Relaxed structures: Ge3Si3N8

In Ge3Si3N8, every Ge atom was replaced by Hf or Pb. Each began in the structure of Ge3Si3N8, and the atoms and the lattice relaxed within its symmetry.

Pb3Si3N8 (C2), held on the lattice of Ge3Si3N8, relaxed in PBEsol (Quantum ESPRESSO):
{"group": "C2", "cell": {"a": 9.369, "b": 6.64, "c": 6.578, "beta": 134.47}, "sites": [["N", "4c", 0.0084, 0.9475, 0.3004], ["N", "4c", 0.0144, 0.5489, 0.2956], ["N", "4c", 0.218, 0.2208, 0.6719], ["N", "4c", 0.2266, 0.2628, 0.2537], ["Pb", "2a", 0, 0.831, 0], ["Pb", "4c", 0.0964, 0.2518, 0.8368], ["Si", "2b", 0, 0.7187, 0.5], ["Si", "4c", 0.2384, 0.4933, 0.3972]]}
